Pt3Ni5 (I-4m2)

This crystal was modelled from Rh3Ni5 (I-4m2) by replacing Rh by Pt.

The geometry is from PBEsol (420 eV cutoff) under symmetry constraints. Values from the machine-learned potential MACE-MPA-0 follow a separate relaxation.

Computing times, on virtual CPUs of a shared AMD EPYC server
Method | k-points | One run
PBEsol | 10×10×10 | 4.1 min on 1 CPU
HSE06 | 8×8×8 | 2.5 min on 16 CPUs
MACE-MPA-0 | n/a | under 1 s on 1 CPU
PBEsol+DMFT (w2dynamics) | 10×10×10 | not given
One run is the wall time to compute the 8-atom cell from scratch, at fixed geometry with those k-points, plus any analysis of its bands, orbitals and charges, which differs between methods. DMFT's k-points and times are for primitive cells, which can have fewer atoms, and one run covers its bands and all the iterations of its loop.

The density of states is a broadened average over interpolated bands, and can be 20% or more from the value at the Fermi level itself. Bulk Pt3Ni5 was computed with parallel spins. At its relaxed geometry under PBEsol, one antiparallel start ends about 15 meV per magnetic atom higher, and no other order was tried.

The crystal is tetragonal (I-4m2). Its primitive cell in JSON:
{"lattice_angstrom": [[0.0, -3.6483, 0.0], [-3.6483, 0.0, 0.0], [1.8241, -1.8241, -7.3857]], "species": ["Ni", "Ni", "Ni", "Ni", "Ni", "Pt", "Pt", "Pt"], "fractional": [[0.0, 0.0, 0.0], [0.2498, 0.7502, 0.5004], [0.7502, 0.2498, 0.4996], [0.1295, 0.3705, 0.741], [0.3705, 0.1295, 0.259], [0.5, 0.5, 0.0], [0.6308, 0.8692, 0.7384], [0.8692, 0.6308, 0.2616]]}

Property | PBEsol | MACE-MPA-0
Formation energy (eV/atom) | −0.064 | −0.072
Spin moment per atom (μB) | 0.58 | n/a
Volume per atom (Å³) | 12.29 | 12.86
Bulk modulus (GPa) | 240 | 218
Density of states at E_F (states/eV per atom) | 1.61 | n/a
Shear modulus (GPa) | 97 | 84
Debye temperature from elasticity (K) | 369 | 348
Highest phonon at Γ (cm⁻¹) | 258 | 231

It has no band gap in PBEsol, and the states at the Fermi level are mainly Ni d and Pt d. Dynamical mean-field theory (PBEsol+DMFT in w2dynamics; U = 8.5 eV and J = 0.93 eV on Ni d) describes the paramagnet at 600 K. Such results depend on U and J. The paramagnet is a Fermi liquid. It has a mass enhancement of 1.8 and no large unscreened d moment.

At 0 K, PBEsol finds no imaginary vibration at the zone centre.